Computed properties of NbW2Mo3 (C2/m)

The starting structure is that of Mo (Im-3m), with 1/3 of the Mo replaced by W and 1/6 of the Mo replaced by Nb in one ordered arrangement.

Quantum ESPRESSO relaxed the cell in LDA, with GBRV 1.5 ultrasoft LDA pseudopotentials, cutoffs of 50 Ry for the orbitals and 400 Ry for the density, and Gaussian smearing of 0.1 eV. A copy was also relaxed with the machine-learned potential PET-MAD-S 1.6.

Computing times, on virtual CPUs of a shared server
Method | k-points | One run
LDA (Quantum ESPRESSO) | 14×14×7 | 4 min on 16 CPUs
PET-MAD-S 1.6 | n/a | under 1 s on 1 CPU
One run is the wall time to compute the 6-atom cell from scratch, at fixed geometry with those k-points, plus any analysis of its bands, orbitals and charges, which differs between methods.

The density of states is a broadened average over interpolated bands, and can be 20% or more from the value at the Fermi level itself. The k-mesh alone can make changes of about 3% in the density of states, so its trend here is hardly resolved.

The crystal is monoclinic (C2/m). Its primitive cell in POSCAR format:
NbW2Mo3
1.0
5.2121 0.0004 0.0013
4.2678 2.9919 0.0013
-1.9179 -0.6054 5.9522
Nb Mo W
1 3 2
Direct
0 0 0
0.6684 0.6684 0.3364
0 0 0.5
0.3316 0.3316 0.6636
0.3323 0.3323 0.1692
0.6677 0.6677 0.8308

Property | Method and value
Formation energy (eV/atom) | LDA gives −0.059, PET-MAD-S 1.6 gives −0.030
Volume per atom (Å³) | LDA gives 15.47, PET-MAD-S 1.6 gives 16.16
Bulk modulus (GPa) | PET-MAD-S 1.6 gives 188
Density of states at E_F (states/eV per atom) | LDA gives 0.48

It has no band gap in LDA, and the states at the Fermi level are mainly Mo d and W d.

At 0 K, PET-MAD-S 1.6 finds no imaginary vibration in a supercell of 48 atoms.